Relaxed structures: Au4In5Sn3

The amount of Hg in Au4In5Sn3 was varied, by putting it in place of one In atom (site 3 of 3) in cells of 24 and 12 atoms. In each cell the atoms and the lattice relaxed.

Au4In5Sn3 (I-42m), relaxed in HISS:
{"group": "I-42m", "cell": {"a": 6.637, "c": 13.056}, "sites": [["Au", "8i", 0.2491, 0.2491, 0.3752], ["In", "2a", 0, 0, 0], ["In", "4c", 0, 0.5, 0], ["In", "4e", 0, 0, 0.2472], ["Sn", "2b", 0, 0, 0.5], ["Sn", "4d", 0, 0.5, 0.25]]}

Hg substituting for In (site 3 of 3) in Au4In5Sn3 (I-42m), 10% Hg, relaxed in r2SCAN (doubtful: the k-mesh, or the interpolation on it, may be too coarse):
24
Lattice="-3.3413 3.3413 6.576 3.3413 -3.3413 6.576 6.5985 6.5985 0" pbc="T T T"
Hg 0 0 0.033
Sn 3.299 3.299 0.018
In 0 0 3.183
Sn 3.322 -0.014 3.296
Sn -0.014 3.322 3.296
In 3.299 3.299 3.309
Sn 6.612 3.277 3.296
Sn 3.277 6.612 3.296
Au 1.637 1.637 4.938
Au 4.962 4.962 4.938
In 3.314 -0.068 6.569
Sn 0 0 6.581
In -0.068 3.314 6.569
In 3.299 3.299 6.558
In 6.666 3.285 6.569
In 3.285 6.666 6.569
Au 4.977 1.622 8.19
Au 1.622 4.977 8.19
Au 1.608 -1.608 8.268
Au -1.608 1.608 8.268
In 3.299 3.299 9.758
In 0 0 10.008
Au 1.704 1.704 11.487
Au 4.894 4.894 11.487

Hg substituting for In (site 3 of 3) in Au4In5Sn3 (I-42m), 10% Hg, relaxed in PBEsol (doubtful: the k-mesh, or the interpolation on it, may be too coarse):
24
Lattice="-3.3235 3.3235 6.5402 3.3235 -3.3235 6.5402 6.5511 6.5511 0" pbc="T T T"
Hg 0 0 0.027
Sn 3.276 3.276 0.016
In 0 0 3.162
Sn 3.302 -0.015 3.282
Sn 6.566 3.249 3.282
Sn -0.015 3.302 3.282
In 3.276 3.276 3.29
Sn 3.249 6.566 3.282
Au 1.622 1.622 4.912
Au 4.929 4.929 4.912
In 3.293 -0.073 6.532
In -0.073 3.293 6.532
In 3.276 3.276 6.526
In 6.624 3.258 6.532
In 3.258 6.624 6.532
Sn 0 0 6.553
Au 4.946 1.605 8.145
Au 1.605 4.946 8.145
Au 1.608 -1.608 8.22
Au -1.608 1.608 8.22
In 3.276 3.276 9.709
In 0 0 9.939
Au 1.686 1.686 11.427
Au 4.865 4.865 11.427

Hg substituting for In (site 3 of 3) in Au4In5Sn3 (I-42m), 10% Hg, relaxed in HSE06 (doubtful: the k-mesh, or the interpolation on it, may be too coarse):
24
Lattice="-3.3475 3.3475 6.585 3.3475 -3.3475 6.585 6.6039 6.6039 0" pbc="T T T"
Hg 0 0 0.027
Sn 3.302 3.302 0.018
In 0 0 3.187
Sn 3.327 -0.017 3.301
Sn -0.017 3.327 3.301
In 3.302 3.302 3.314
Sn 6.621 3.277 3.301
Sn 3.277 6.621 3.301
Au 1.636 1.636 4.943
Au 4.968 4.968 4.943
In 3.319 -0.068 6.577
Sn 0 0 6.595
In -0.068 3.319 6.577
In 3.302 3.302 6.572
In 6.672 3.285 6.577
In 3.285 6.672 6.577
Au 4.986 1.618 8.208
Au 1.618 4.986 8.208
Au 1.618 -1.618 8.276
Au -1.618 1.618 8.276
In 3.302 3.302 9.774
In 0 0 10.006
Au 1.702 1.702 11.504
Au 4.902 4.902 11.504

Hg substituting for In (site 3 of 3) in Au4In5Sn3 (I-42m), 10% Hg, relaxed in HISS (doubtful: the k-mesh, or the interpolation on it, may be too coarse):
24
Lattice="-3.3376 3.3376 6.5505 3.3376 -3.3376 6.5505 6.5595 6.5595 0" pbc="T T T"
Hg 0 0 0.027
Sn 3.28 3.28 0.028
In 0 0 3.156
Sn 3.312 -0.025 3.289
Sn 6.584 3.248 3.289
Sn -0.025 3.312 3.289
In 3.28 3.28 3.295
Sn 3.248 6.584 3.289
Au 1.624 1.624 4.915
Au 4.935 4.935 4.915
In 3.301 -0.073 6.54
In -0.073 3.301 6.54
In 3.28 3.28 6.542
In 6.632 3.259 6.54
In 3.259 6.632 6.54
Sn 0 0 6.562
Au 1.611 -1.611 8.23
Au -1.611 1.611 8.23
Au 4.958 1.602 8.165
Au 1.602 4.958 8.165
In 3.28 3.28 9.719
In 0 0 9.951
Au 1.691 1.691 11.449
Au 4.868 4.868 11.449

Hg substituting for In (site 3 of 3) in Au4In5Sn3 (I-42m), 20% Hg, relaxed in r2SCAN (doubtful: the k-mesh, or the interpolation on it, may be too coarse):
{"group": "I-42m", "cell": {"a": 6.629, "c": 13.203}, "sites": [["Au", "8i", 0.2405, 0.2405, 0.3731], ["Hg", "2a", 0, 0, 0], ["In", "4c", 0, 0.5, 0], ["In", "4e", 0, 0, 0.2389], ["Sn", "2b", 0, 0, 0.5], ["Sn", "4d", 0, 0.5, 0.25]]}

Hg substituting for In (site 3 of 3) in Au4In5Sn3 (I-42m), 20% Hg, relaxed in PBEsol (doubtful: the k-mesh, or the interpolation on it, may be too coarse):
{"group": "I-42m", "cell": {"a": 6.592, "c": 13.101}, "sites": [["Au", "8i", 0.2415, 0.2415, 0.3734], ["Hg", "2a", 0, 0, 0], ["In", "4c", 0, 0.5, 0], ["In", "4e", 0, 0, 0.2396], ["Sn", "2b", 0, 0, 0.5], ["Sn", "4d", 0, 0.5, 0.25]]}

Hg substituting for In (site 3 of 3) in Au4In5Sn3 (I-42m), 20% Hg, relaxed in HSE06 (doubtful: the k-mesh, or the interpolation on it, may be too coarse):
{"group": "I-42m", "cell": {"a": 6.624, "c": 13.264}, "sites": [["Au", "8i", 0.2412, 0.2412, 0.3732], ["Hg", "2a", 0, 0, 0], ["In", "4c", 0, 0.5, 0], ["In", "4e", 0, 0, 0.2398], ["Sn", "2b", 0, 0, 0.5], ["Sn", "4d", 0, 0.5, 0.25]]}

Hg substituting for In (site 3 of 3) in Au4In5Sn3 (I-42m), 20% Hg, relaxed in HISS (doubtful: the k-mesh, or the interpolation on it, may be too coarse):
{"group": "I-42m", "cell": {"a": 6.582, "c": 13.208}, "sites": [["Au", "8i", 0.2414, 0.2414, 0.3733], ["Hg", "2a", 0, 0, 0], ["In", "4c", 0, 0.5, 0], ["In", "4e", 0, 0, 0.2398], ["Sn", "2b", 0, 0, 0.5], ["Sn", "4d", 0, 0.5, 0.25]]}
